Relaxed structures: TaRhNiMn

In TaRhNiMn, every Ni atom was replaced by Co, Pt or Au. Each began in the structure of TaRhNiMn, and the atoms and the lattice relaxed within its symmetry.

TaRhAuMn (I-4m2), spin-polarized, relaxed in r2SCAN:
{"group": "I-4m2", "cell": {"a": 3.937, "c": 7.936}, "sites": [["Au", "2c", 0, 0.5, 0.25], ["Mn", "2b", 0, 0, 0.5], ["Rh", "2d", 0, 0.5, 0.75], ["Ta", "2a", 0, 0, 0]]}

TaRhAuMn (I-4m2), spin-polarized, relaxed in HSE06:
{"group": "I-4m2", "cell": {"a": 3.983, "c": 7.895}, "sites": [["Au", "2c", 0, 0.5, 0.25], ["Mn", "2b", 0, 0, 0.5], ["Rh", "2d", 0, 0.5, 0.75], ["Ta", "2a", 0, 0, 0]]}

TaRhAuMn (I-4m2), held on the lattice of TaRhNiMn, spin-polarized, relaxed in PBEsol:
{"group": "I-4m2", "cell": {"a": 3.733, "c": 7.557}, "sites": [["Au", "2c", 0, 0.5, 0.25], ["Mn", "2b", 0, 0, 0.5], ["Rh", "2d", 0, 0.5, 0.75], ["Ta", "2a", 0, 0, 0]]}

TaRhAuMn (I-4m2), held on the lattice of TaRhNiMn, spin-polarized, relaxed in r2SCAN:
{"group": "I-4m2", "cell": {"a": 3.897, "c": 7.332}, "sites": [["Au", "2c", 0, 0.5, 0.25], ["Mn", "2b", 0, 0, 0.5], ["Rh", "2d", 0, 0.5, 0.75], ["Ta", "2a", 0, 0, 0]]}
